Relaxed structures: Y2ZnNi3

In Y2ZnNi3, every Ni atom was replaced by Fe, Co, Pd or Pt. Each began in the structure of Y2ZnNi3, and the atoms and the lattice relaxed within its symmetry.

Y2ZnNi3 (R-3m), relaxed in PBEsol (our DFT code):
{"group": "R-3m", "cell": {"a": 5.175, "c": 12.067}, "sites": [["Ni", "9d", 0, 0.5, 0.5], ["Y", "6c", 0, 0, 0.3749], ["Zn", "3a", 0, 0, 0]]}

Y2ZnNi3 (R-3m), relaxed in MS1 (VASP):
{"group": "R-3m", "cell": {"a": 5.202, "c": 12.189}, "sites": [["Ni", "9d", 0, 0.5, 0.5], ["Y", "6c", 0, 0, 0.3752], ["Zn", "3a", 0, 0, 0]]}

Y2ZnNi3 (R-3m), relaxed in HISS (our DFT code):
{"group": "R-3m", "cell": {"a": 5.318, "c": 11.835}, "sites": [["Ni", "9d", 0, 0.5, 0.5], ["Y", "6c", 0, 0, 0.3698], ["Zn", "3a", 0, 0, 0]]}

Y2ZnFe3 (R-3m), spin-polarized, relaxed in rVV10 (VASP):
{"group": "R-3m", "cell": {"a": 5.159, "c": 13.076}, "sites": [["Fe", "9d", 0, 0.5, 0.5], ["Y", "6c", 0, 0, 0.3783], ["Zn", "3a", 0, 0, 0]]}

Y2ZnFe3 (R-3m), spin-polarized, relaxed in r2SCAN (our DFT code) (doubtful):
{"group": "R-3m", "cell": {"a": 5.215, "c": 13.257}, "sites": [["Fe", "9d", 0, 0.5, 0.5], ["Y", "6c", 0, 0, 0.3777], ["Zn", "3a", 0, 0, 0]]}

Y2ZnFe3 (R-3m), spin-polarized, relaxed in MS1 (VASP) (doubtful):
{"group": "R-3m", "cell": {"a": 5.118, "c": 13.294}, "sites": [["Fe", "9d", 0, 0.5, 0.5], ["Y", "6c", 0, 0, 0.379], ["Zn", "3a", 0, 0, 0]]}

Y2ZnFe3 (R-3m), spin-polarized, relaxed in HSE06 (our DFT code) (doubtful):
{"group": "R-3m", "cell": {"a": 5.411, "c": 13.558}, "sites": [["Fe", "9d", 0, 0.5, 0.5], ["Y", "6c", 0, 0, 0.376], ["Zn", "3a", 0, 0, 0]]}

Y2ZnFe3 (R-3m), spin-polarized, relaxed in HISS (our DFT code) (doubtful):
{"group": "R-3m", "cell": {"a": 5.47, "c": 13.522}, "sites": [["Fe", "9d", 0, 0.5, 0.5], ["Y", "6c", 0, 0, 0.3753], ["Zn", "3a", 0, 0, 0]]}

Y2ZnCo3 (R-3m), spin-polarized, relaxed in rVV10 (VASP) (doubtful):
{"group": "R-3m", "cell": {"a": 5.167, "c": 12.75}, "sites": [["Co", "9d", 0, 0.5, 0.5], ["Y", "6c", 0, 0, 0.3794], ["Zn", "3a", 0, 0, 0]]}

Y2ZnCo3 (R-3m), spin-polarized, relaxed in r2SCAN (our DFT code) (doubtful):
{"group": "R-3m", "cell": {"a": 5.079, "c": 13.301}, "sites": [["Co", "9d", 0, 0.5, 0.5], ["Y", "6c", 0, 0, 0.3831], ["Zn", "3a", 0, 0, 0]]}

Y2ZnCo3 (R-3m), spin-polarized, relaxed in MS1 (VASP) (doubtful):
{"group": "R-3m", "cell": {"a": 5.064, "c": 13.503}, "sites": [["Co", "9d", 0, 0.5, 0.5], ["Y", "6c", 0, 0, 0.3854], ["Zn", "3a", 0, 0, 0]]}

Y2ZnPd3 (R-3m), relaxed in rVV10 (VASP):
{"group": "R-3m", "cell": {"a": 5.645, "c": 12.601}, "sites": [["Pd", "9d", 0, 0.5, 0.5], ["Y", "6c", 0, 0, 0.3707], ["Zn", "3a", 0, 0, 0]]}

Y2ZnPd3 (R-3m), relaxed in r2SCAN (our DFT code):
{"group": "R-3m", "cell": {"a": 5.578, "c": 12.403}, "sites": [["Pd", "9d", 0, 0.5, 0.5], ["Y", "6c", 0, 0, 0.3705], ["Zn", "3a", 0, 0, 0]]}

Y2ZnPd3 (R-3m), relaxed in MS1 (VASP):
{"group": "R-3m", "cell": {"a": 5.548, "c": 12.447}, "sites": [["Pd", "9d", 0, 0.5, 0.5], ["Y", "6c", 0, 0, 0.3717], ["Zn", "3a", 0, 0, 0]]}

Y2ZnPd3 (R-3m), relaxed in HSE06 (our DFT code):
{"group": "R-3m", "cell": {"a": 5.614, "c": 12.377}, "sites": [["Pd", "9d", 0, 0.5, 0.5], ["Y", "6c", 0, 0, 0.3694], ["Zn", "3a", 0, 0, 0]]}

Y2ZnPd3 (R-3m), relaxed in HISS (our DFT code):
{"group": "R-3m", "cell": {"a": 5.627, "c": 12.333}, "sites": [["Pd", "9d", 0, 0.5, 0.5], ["Y", "6c", 0, 0, 0.3687], ["Zn", "3a", 0, 0, 0]]}

Y2ZnPt3 (R-3m), relaxed in rVV10 (VASP):
{"group": "R-3m", "cell": {"a": 5.627, "c": 12.649}, "sites": [["Pt", "9d", 0, 0.5, 0.5], ["Y", "6c", 0, 0, 0.3728], ["Zn", "3a", 0, 0, 0]]}

Y2ZnPt3 (R-3m), relaxed in MS1 (VASP):
{"group": "R-3m", "cell": {"a": 5.486, "c": 12.512}, "sites": [["Pt", "9d", 0, 0.5, 0.5], ["Y", "6c", 0, 0, 0.3748], ["Zn", "3a", 0, 0, 0]]}

Y2ZnPt3 (R-3m), relaxed in HISS (our DFT code):
{"group": "R-3m", "cell": {"a": 5.537, "c": 12.427}, "sites": [["Pt", "9d", 0, 0.5, 0.5], ["Y", "6c", 0, 0, 0.3738], ["Zn", "3a", 0, 0, 0]]}

Y2ZnPt3 (R-3m), held on the lattice of Y2ZnNi3, relaxed in PBEsol (our DFT code):
{"group": "R-3m", "cell": {"a": 5.175, "c": 12.067}, "sites": [["Pt", "9d", 0, 0.5, 0.5], ["Y", "6c", 0, 0, 0.3768], ["Zn", "3a", 0, 0, 0]]}

Y2ZnPt3 (R-3m), held on the lattice of Y2ZnNi3, relaxed in rVV10 (VASP):
{"group": "R-3m", "cell": {"a": 5.29, "c": 12.313}, "sites": [["Pt", "9d", 0, 0.5, 0.5], ["Y", "6c", 0, 0, 0.3761], ["Zn", "3a", 0, 0, 0]]}

Y2ZnPt3 (R-3m), held on the lattice of Y2ZnNi3, relaxed in r2SCAN (our DFT code):
{"group": "R-3m", "cell": {"a": 5.227, "c": 12.134}, "sites": [["Pt", "9d", 0, 0.5, 0.5], ["Y", "6c", 0, 0, 0.3765], ["Zn", "3a", 0, 0, 0]]}

Y2ZnPt3 (R-3m), held on the lattice of Y2ZnNi3, relaxed in MS1 (VASP):
{"group": "R-3m", "cell": {"a": 5.202, "c": 12.189}, "sites": [["Pt", "9d", 0, 0.5, 0.5], ["Y", "6c", 0, 0, 0.377], ["Zn", "3a", 0, 0, 0]]}

Y2ZnPt3 (R-3m), held on the lattice of Y2ZnNi3, relaxed in HSE06 (our DFT code):
{"group": "R-3m", "cell": {"a": 5.305, "c": 11.95}, "sites": [["Pt", "9d", 0, 0.5, 0.5], ["Y", "6c", 0, 0, 0.3754], ["Zn", "3a", 0, 0, 0]]}

Y2ZnPt3 (R-3m), held on the lattice of Y2ZnNi3, relaxed in HISS (our DFT code):
{"group": "R-3m", "cell": {"a": 5.319, "c": 11.832}, "sites": [["Pt", "9d", 0, 0.5, 0.5], ["Y", "6c", 0, 0, 0.3754], ["Zn", "3a", 0, 0, 0]]}
